Relaxed structures: ZnTe

Biaxial strain was applied to ZnTe in the (001) plane. Positive strain is tensile. The atoms and the rest of the lattice relaxed, so that the only stress is the imposed one.

ZnTe (F-43m), +2.4% biaxial strain in the (001) plane, relaxed in PBEsol (VASP):
{"group": "I-4m2", "cell": {"a": 4.394, "c": 5.902}, "sites": [["Te", "2c", 0, 0.5, 0.25], ["Zn", "2b", 0, 0, 0.5]]}

ZnTe (F-43m), +2.4% biaxial strain in the (001) plane, other dimensions held, relaxed in PBEsol (VASP):
{"group": "I-4m2", "cell": {"a": 4.394, "c": 6.069}, "sites": [["Te", "2c", 0, 0.5, 0.25], ["Zn", "2b", 0, 0, 0.5]]}
